Relaxed structures: Os3As2

Shear strain was applied to Os3As2 between [0001] and [11-20]. The strain is the decrease of the right angle between them, in hundredths of a radian. Only the atoms relaxed in the strained cells.

Os3As2 (P-3m1), relaxed in r2SCAN (our DFT code):
{"group": "P-3m1", "cell": {"a": 4.014, "c": 5.553}, "sites": [["As", "2d", "1/3", "2/3", 0.7777], ["Os", "1a", 0, 0, 0], ["Os", "2d", "1/3", "2/3", 0.3351]]}

Os3As2 (P-3m1), relaxed in rev-vdW-DF2 (VASP):
{"group": "P-3m1", "cell": {"a": 4.054, "c": 5.527}, "sites": [["As", "2d", "1/3", "2/3", 0.7818], ["Os", "1a", 0, 0, 0], ["Os", "2d", "1/3", "2/3", 0.3341]]}

Os3As2 (P-3m1), relaxed in r2SCAN+SOC (our DFT code):
{"group": "P-3m1", "cell": {"a": 4.027, "c": 5.52}, "sites": [["As", "2d", "1/3", "2/3", 0.7788], ["Os", "1a", 0, 0, 0], ["Os", "2d", "1/3", "2/3", 0.334]]}

Os3As2 (P-3m1), relaxed in MS-B86bl (VASP):
{"group": "P-3m1", "cell": {"a": 4.034, "c": 5.427}, "sites": [["As", "2d", "1/3", "2/3", 0.7852], ["Os", "1a", 0, 0, 0], ["Os", "2d", "1/3", "2/3", 0.3323]]}

Os3As2 (P-3m1), relaxed in HISS (our DFT code):
{"group": "P-3m1", "cell": {"a": 3.941, "c": 5.617}, "sites": [["As", "2d", "1/3", "2/3", 0.7769], ["Os", "1a", 0, 0, 0], ["Os", "2d", "1/3", "2/3", 0.3386]]}

Os3As2 (P-3m1), +1.5% shear strain between [0001] and [11-20], relaxed in r2SCAN (our DFT code):
{"group": "P-1", "cell": {"a": 4.014, "b": 4.014, "c": 5.553, "alpha": 90.43, "beta": 90.43, "gamma": 120.0}, "sites": [["As", "2i", 0.3333, 0.6668, 0.7777], ["Os", "1a", 0, 0, 0], ["Os", "2i", 0.3345, 0.6677, 0.335]]}

Os3As2 (P-3m1), +1.5% shear strain between [0001] and [11-20], relaxed in PBEsol (our DFT code):
{"group": "P-1", "cell": {"a": 4.024, "b": 4.024, "c": 5.447, "alpha": 90.43, "beta": 90.43, "gamma": 120.0}, "sites": [["As", "2i", 0.3327, 0.6661, 0.7835], ["Os", "1a", 0, 0, 0], ["Os", "2i", 0.3351, 0.6683, 0.333]]}

Os3As2 (P-3m1), +1.5% shear strain between [0001] and [11-20], relaxed in r2SCAN+SOC (our DFT code):
{"group": "P-1", "cell": {"a": 4.027, "b": 4.027, "c": 5.521, "alpha": 90.43, "beta": 90.43, "gamma": 120.0}, "sites": [["As", "2i", 0.333, 0.6664, 0.7787], ["Os", "1a", 0, 0, 0], ["Os", "2i", 0.3349, 0.6682, 0.334]]}

Os3As2 (P-3m1), +1.5% shear strain between [0001] and [11-20], relaxed in MS-B86bl (VASP):
{"group": "P-1", "cell": {"a": 4.034, "b": 4.034, "c": 5.427, "alpha": 90.43, "beta": 90.43, "gamma": 120.0}, "sites": [["As", "2i", 0.3325, 0.6659, 0.7852], ["Os", "1a", 0, 0, 0], ["Os", "2i", 0.3353, 0.6686, 0.3323]]}

Os3As2 (P-3m1), +1.5% shear strain between [0001] and [11-20], relaxed in HISS (our DFT code):
{"group": "P-1", "cell": {"a": 3.941, "b": 3.941, "c": 5.617, "alpha": 90.43, "beta": 90.43, "gamma": 120.0}, "sites": [["As", "2i", 0.3308, 0.6649, 0.7771], ["Os", "1a", 0, 0, 0], ["Os", "2i", 0.3377, 0.6702, 0.3386]]}

Os3As2 (P-3m1), +1.5% shear strain between [0001] and [11-20], relaxed in HSE06 (our DFT code):
{"group": "P-1", "cell": {"a": 3.97, "b": 3.97, "c": 5.603, "alpha": 90.43, "beta": 90.43, "gamma": 120.0}, "sites": [["As", "2i", 0.3317, 0.6655, 0.778], ["Os", "1a", 0, 0, 0], ["Os", "2i", 0.3365, 0.6694, 0.3377]]}

Os3As2 (P-3m1), +3% shear strain between [0001] and [11-20], relaxed in r2SCAN (our DFT code):
{"group": "P-1", "cell": {"a": 4.014, "b": 4.014, "c": 5.554, "alpha": 90.86, "beta": 90.86, "gamma": 119.99}, "sites": [["As", "2i", 0.3331, 0.6668, 0.7777], ["Os", "1a", 0, 0, 0], ["Os", "2i", 0.3359, 0.6689, 0.3349]]}

Os3As2 (P-3m1), +3% shear strain between [0001] and [11-20], relaxed in PBEsol (our DFT code):
{"group": "P-1", "cell": {"a": 4.024, "b": 4.024, "c": 5.447, "alpha": 90.86, "beta": 90.86, "gamma": 119.99}, "sites": [["As", "2i", 0.3318, 0.6655, 0.7835], ["Os", "1a", 0, 0, 0], ["Os", "2i", 0.3371, 0.6701, 0.3328]]}

Os3As2 (P-3m1), +3% shear strain between [0001] and [11-20], relaxed in r2SCAN+SOC (our DFT code):
{"group": "P-1", "cell": {"a": 4.027, "b": 4.027, "c": 5.521, "alpha": 90.86, "beta": 90.86, "gamma": 119.99}, "sites": [["As", "2i", 0.3325, 0.6661, 0.7787], ["Os", "1a", 0, 0, 0], ["Os", "2i", 0.3367, 0.6697, 0.3338]]}

Os3As2 (P-3m1), +3% shear strain between [0001] and [11-20], relaxed in MS-B86bl (VASP):
{"group": "P-1", "cell": {"a": 4.035, "b": 4.035, "c": 5.428, "alpha": 90.86, "beta": 90.86, "gamma": 119.99}, "sites": [["As", "2i", 0.3315, 0.6651, 0.7852], ["Os", "1a", 0, 0, 0], ["Os", "2i", 0.3376, 0.6705, 0.3321]]}

Os3As2 (P-3m1), +3% shear strain between [0001] and [11-20], relaxed in HISS (our DFT code):
{"group": "P-1", "cell": {"a": 3.941, "b": 3.941, "c": 5.617, "alpha": 90.86, "beta": 90.86, "gamma": 119.99}, "sites": [["As", "2i", 0.3302, 0.6649, 0.7771], ["Os", "1a", 0, 0, 0], ["Os", "2i", 0.3398, 0.6715, 0.3385]]}

Os3As2 (P-3m1), +3% shear strain between [0001] and [11-20], relaxed in HSE06 (our DFT code):
{"group": "P-1", "cell": {"a": 3.97, "b": 3.97, "c": 5.603, "alpha": 90.86, "beta": 90.86, "gamma": 119.99}, "sites": [["As", "2i", 0.3309, 0.6653, 0.778], ["Os", "1a", 0, 0, 0], ["Os", "2i", 0.3388, 0.6708, 0.3376]]}

Os3As2 (P-3m1), +4.5% shear strain between [0001] and [11-20], relaxed in r2SCAN (our DFT code):
{"group": "P-1", "cell": {"a": 4.014, "b": 4.014, "c": 5.554, "alpha": 91.29, "beta": 91.29, "gamma": 119.99}, "sites": [["As", "2i", 0.3327, 0.6668, 0.7776], ["Os", "1a", 0, 0, 0], ["Os", "2i", 0.3376, 0.6702, 0.3347]]}

Os3As2 (P-3m1), +4.5% shear strain between [0001] and [11-20], relaxed in PBEsol (our DFT code):
{"group": "P-1", "cell": {"a": 4.024, "b": 4.024, "c": 5.448, "alpha": 91.29, "beta": 91.29, "gamma": 119.99}, "sites": [["As", "2i", 0.3307, 0.6649, 0.7835], ["Os", "1a", 0, 0, 0], ["Os", "2i", 0.3395, 0.6719, 0.3327]]}

Os3As2 (P-3m1), +4.5% shear strain between [0001] and [11-20], relaxed in rev-vdW-DF2 (VASP):
{"group": "P-1", "cell": {"a": 4.054, "b": 4.054, "c": 5.529, "alpha": 91.29, "beta": 91.29, "gamma": 119.99}, "sites": [["As", "2i", 0.3311, 0.6653, 0.7818], ["Os", "1a", 0, 0, 0], ["Os", "2i", 0.3391, 0.6715, 0.3338]]}

Os3As2 (P-3m1), +4.5% shear strain between [0001] and [11-20], relaxed in r2SCAN+SOC (our DFT code):
{"group": "P-1", "cell": {"a": 4.027, "b": 4.027, "c": 5.522, "alpha": 91.29, "beta": 91.29, "gamma": 119.99}, "sites": [["As", "2i", 0.3317, 0.6658, 0.7787], ["Os", "1a", 0, 0, 0], ["Os", "2i", 0.3387, 0.6713, 0.3336]]}

Os3As2 (P-3m1), +4.5% shear strain between [0001] and [11-20], relaxed in MS-B86bl (VASP):
{"group": "P-1", "cell": {"a": 4.035, "b": 4.035, "c": 5.429, "alpha": 91.29, "beta": 91.29, "gamma": 119.99}, "sites": [["As", "2i", 0.3301, 0.6641, 0.7851], ["Os", "1a", 0, 0, 0], ["Os", "2i", 0.3403, 0.6727, 0.3319]]}

Os3As2 (P-3m1), +4.5% shear strain between [0001] and [11-20], relaxed in HISS (our DFT code):
{"group": "P-1", "cell": {"a": 3.941, "b": 3.941, "c": 5.618, "alpha": 91.29, "beta": 91.29, "gamma": 119.99}, "sites": [["As", "2i", 0.33, 0.6654, 0.7771], ["Os", "1a", 0, 0, 0], ["Os", "2i", 0.3414, 0.6723, 0.3384]]}

Os3As2 (P-3m1), +4.5% shear strain between [0001] and [11-20], relaxed in HSE06 (our DFT code):
{"group": "P-1", "cell": {"a": 3.97, "b": 3.97, "c": 5.604, "alpha": 91.29, "beta": 91.29, "gamma": 119.99}, "sites": [["As", "2i", 0.3304, 0.6657, 0.7781], ["Os", "1a", 0, 0, 0], ["Os", "2i", 0.3406, 0.6718, 0.3374]]}
